Relaxed structures: SiGe

One point defect at a time was put into SiGe: Ge-on-Si antisite; Ge vacancy. The perfect cell has 64 atoms. Its lattice was held, and the atoms relaxed.

A neutral Ge-on-Si antisite in SiGe (C2/c), 64-atom cell, relaxed in PBEsol:
64
Lattice="7.8397 -7.8396 -0.0041 7.8397 7.8396 -0.0041 7.8339 0 11.0821" pbc="T T T"
Ge 9.768 -2.97 0.689
Si 5.908 -2.911 0.69
Ge 5.879 0.949 0.667
Ge 13.683 0.95 0.686
Si 1.957 1.008 0.67
Si 9.832 1.01 0.688
Si 5.908 4.929 0.69
Ge 9.768 4.87 0.688
Ge 11.79 -2.961 2.074
Si 7.81 -2.91 2.075
Ge 7.878 0.95 2.075
Ge 15.701 0.95 2.069
Ge 3.888 1.012 2.077
Si 11.73 1.01 2.072
Si 7.81 4.929 2.074
Ge 11.79 4.862 2.072
Ge 7.807 -4.87 3.46
Si 11.787 -4.899 3.481
Ge 3.888 -0.981 3.485
Si 7.866 -1.01 3.461
Si 15.706 -1.01 3.456
Ge 11.726 -0.945 3.458
Si 11.786 2.906 3.458
Ge 7.806 2.97 3.46
Si 9.769 -1.008 4.845
Si 17.604 -1.015 4.848
Ge 13.748 -0.949 4.842
Si 13.689 2.909 4.842
Ge 9.829 2.969 4.844
Ge 9.824 -4.864 4.852
Si 13.693 -4.924 4.85
Ge 5.913 -0.955 4.854
Ge 13.687 -2.964 6.232
Si 9.823 -2.905 6.234
Si 5.904 1.01 6.234
Ge 9.764 0.951 6.231
Si 13.746 1.01 6.229
Ge 17.606 0.95 6.227
Si 9.823 4.925 6.234
Ge 13.687 4.865 6.232
Ge 15.707 -2.97 7.613
Si 11.727 -2.909 7.616
Ge 19.626 0.95 7.613
Si 7.806 1.009 7.617
Ge 11.787 0.95 7.614
Si 15.648 1.01 7.613
Si 11.727 4.928 7.616
Ge 15.707 4.87 7.614
Ge 11.723 -4.869 9.002
Si 15.698 -4.927 8.996
Ge 7.798 -0.952 9
Si 11.783 -1.009 9.001
Ge 15.648 -0.952 8.996
Si 19.622 -1.011 8.997
Si 15.708 2.912 8.996
Ge 11.723 2.968 9.001
Ge 13.744 -4.871 10.387
Si 17.6 -4.925 10.377
Ge 9.82 -0.954 10.381
Si 13.691 -1.015 10.379
Ge 17.666 -0.95 10.385
Si 21.524 -1.01 10.383
Si 17.606 2.91 10.385
Ge 13.75 2.974 10.379

A neutral Ge vacancy in SiGe (C2/c), 64-atom cell, relaxed in PBEsol:
63
Lattice="7.8397 -7.8396 -0.0041 7.8397 7.8396 -0.0041 7.8339 0 11.0821" pbc="T T T"
Ge 9.765 -2.983 0.683
Si 9.825 1.015 0.685
Ge 13.689 0.959 0.677
Si 5.912 4.917 0.697
Si 5.852 -2.885 0.767
Ge 5.785 0.904 0.773
Si 2.036 0.975 0.755
Ge 9.843 4.898 0.766
Ge 11.785 -3 2.073
Si 7.809 -2.904 2.075
Ge 7.865 0.943 2.077
Si 11.732 1.036 2.065
Ge 15.709 0.952 2.062
Si 7.825 4.928 2.071
Si 3.864 0.803 2.284
Ge 11.803 5.139 2.327
Si 15.763 -1.006 3.444
Si 11.792 2.962 3.448
Si 11.78 -4.988 3.471
Ge 7.806 -4.868 3.46
Si 7.815 -1.01 3.469
Ge 11.723 -0.947 3.458
Ge 7.809 2.968 3.46
Ge 5.64 -0.963 4.591
Si 17.812 -0.976 4.636
Si 13.689 -4.943 4.846
Ge 13.778 -0.953 4.843
Si 13.684 2.912 4.843
Ge 9.838 2.975 4.841
Ge 9.825 -4.871 4.854
Si 9.742 -1.004 4.853
Si 9.873 4.995 6.142
Ge 13.698 -2.976 6.226
Si 9.817 -2.908 6.236
Si 5.873 0.936 6.152
Ge 17.634 0.905 6.171
Ge 9.758 0.957 6.237
Si 13.756 1.01 6.23
Ge 13.661 4.927 6.153
Ge 15.745 -2.95 7.582
Si 11.73 -2.904 7.614
Ge 11.79 0.943 7.615
Ge 19.635 0.946 7.59
Si 7.771 0.988 7.593
Si 15.672 0.997 7.604
Si 11.734 4.931 7.589
Ge 15.677 4.883 7.599
Ge 11.727 -4.867 8.996
Si 15.705 -4.931 8.989
Ge 7.802 -0.952 9.009
Si 11.785 -1.011 9.013
Ge 15.647 -0.952 9.004
Si 19.624 -1.012 8.985
Si 15.703 2.91 9.01
Ge 11.723 2.967 8.996
Si 17.619 -4.962 10.398
Ge 13.732 -4.836 10.403
Ge 9.828 -0.958 10.411
Si 13.684 -1.02 10.412
Ge 17.672 -0.953 10.384
Si 21.519 -1.015 10.384
Ge 13.725 2.937 10.414
Si 17.625 2.94 10.406
